Relaxed structures: HfN

In HfN, one N atom in 27 was replaced by C, O or S. All runs used one cell of 54 atoms, in which the atoms and the lattice relaxed.

C substituting for N in HfN (Fm-3m), 1 in 27, relaxed in PBE (VASP):
{"group": "Fm-3m", "cell": {"a": 13.616}, "sites": [["C", "4b", 0, 0, 0.5], ["Hf", "4a", 0, 0, 0], ["Hf", "24e", 0, 0, 0.3347], ["Hf", "32f", 0.1667, 0.1667, 0.3333], ["Hf", "48h", 0, 0.1661, 0.1661], ["N", "24e", 0, 0, 0.1667], ["N", "32f", 0.1667, 0.1667, 0.1667], ["N", "48i", 0, 0.1674, 0.3326]]}

C substituting for N in HfN (Fm-3m), 1 in 27, relaxed in LDA (our DFT code):
{"group": "Fm-3m", "cell": {"a": 13.416}, "sites": [["C", "4b", 0, 0, 0.5], ["Hf", "4a", 0, 0, 0], ["Hf", "24e", 0, 0, 0.3344], ["Hf", "32f", 0.1667, 0.1667, 0.3333], ["Hf", "48h", 0, 0.1662, 0.1662], ["N", "24e", 0, 0, 0.1666], ["N", "32f", 0.1667, 0.1667, 0.1667], ["N", "48i", 0, 0.1673, 0.3327]]}

C substituting for N in HfN (Fm-3m), 1 in 27, relaxed in r2SCAN (our DFT code):
{"group": "Fm-3m", "cell": {"a": 13.589}, "sites": [["C", "4b", 0, 0, 0.5], ["Hf", "4a", 0, 0, 0], ["Hf", "24e", 0, 0, 0.3352], ["Hf", "32f", 0.1667, 0.1667, 0.3333], ["Hf", "48h", 0, 0.166, 0.166], ["N", "24e", 0, 0, 0.1669], ["N", "32f", 0.1667, 0.1667, 0.1667], ["N", "48i", 0, 0.1676, 0.3324]]}

O substituting for N in HfN (Fm-3m), 1 in 27, relaxed in PBE (VASP):
{"group": "Fm-3m", "cell": {"a": 13.606}, "sites": [["Hf", "4a", 0, 0, 0], ["Hf", "24e", 0, 0, 0.3277], ["Hf", "32f", 0.1666, 0.1666, 0.3334], ["Hf", "48h", 0, 0.1675, 0.1675], ["N", "24e", 0, 0, 0.1661], ["N", "32f", 0.1666, 0.1666, 0.1666], ["N", "48i", 0, 0.1657, 0.3343], ["O", "4b", 0, 0, 0.5]]}

O substituting for N in HfN (Fm-3m), 1 in 27, relaxed in LDA (our DFT code):
{"group": "Fm-3m", "cell": {"a": 13.404}, "sites": [["Hf", "4a", 0, 0, 0], ["Hf", "24e", 0, 0, 0.3284], ["Hf", "32f", 0.1665, 0.1665, 0.3335], ["Hf", "48h", 0, 0.1674, 0.1674], ["N", "24e", 0, 0, 0.1663], ["N", "32f", 0.1667, 0.1667, 0.1667], ["N", "48i", 0, 0.1659, 0.3341], ["O", "4b", 0, 0, 0.5]]}

O substituting for N in HfN (Fm-3m), 1 in 27, relaxed in r2SCAN (our DFT code):
{"group": "Fm-3m", "cell": {"a": 13.579}, "sites": [["Hf", "4a", 0, 0, 0], ["Hf", "24e", 0, 0, 0.327], ["Hf", "32f", 0.1667, 0.1667, 0.3333], ["Hf", "48h", 0, 0.1678, 0.1678], ["N", "24e", 0, 0, 0.1658], ["N", "32f", 0.1665, 0.1665, 0.1665], ["N", "48i", 0, 0.1653, 0.3347], ["O", "4b", 0, 0, 0.5]]}

S substituting for N in HfN (Fm-3m), 1 in 27, relaxed in PBE (VASP):
{"group": "Fm-3m", "cell": {"a": 13.68}, "sites": [["Hf", "4a", 0, 0, 0], ["Hf", "24e", 0, 0, 0.3215], ["Hf", "32f", 0.1667, 0.1667, 0.3333], ["Hf", "48h", 0, 0.1673, 0.1673], ["N", "24e", 0, 0, 0.1626], ["N", "32f", 0.1667, 0.1667, 0.1667], ["N", "48i", 0, 0.1672, 0.3328], ["S", "4b", 0, 0, 0.5]]}

S substituting for N in HfN (Fm-3m), 1 in 27, relaxed in LDA (our DFT code):
{"group": "Fm-3m", "cell": {"a": 13.477}, "sites": [["Hf", "4a", 0, 0, 0], ["Hf", "24e", 0, 0, 0.322], ["Hf", "32f", 0.1667, 0.1667, 0.3333], ["Hf", "48h", 0, 0.1672, 0.1672], ["N", "24e", 0, 0, 0.1627], ["N", "32f", 0.1667, 0.1667, 0.1667], ["N", "48i", 0, 0.1672, 0.3328], ["S", "4b", 0, 0, 0.5]]}

S substituting for N in HfN (Fm-3m), 1 in 27, relaxed in r2SCAN (our DFT code):
{"group": "Fm-3m", "cell": {"a": 13.653}, "sites": [["Hf", "4a", 0, 0, 0], ["Hf", "24e", 0, 0, 0.3213], ["Hf", "32f", 0.1667, 0.1667, 0.3333], ["Hf", "48h", 0, 0.1673, 0.1673], ["N", "24e", 0, 0, 0.1624], ["N", "32f", 0.1667, 0.1667, 0.1667], ["N", "48i", 0, 0.1671, 0.3329], ["S", "4b", 0, 0, 0.5]]}
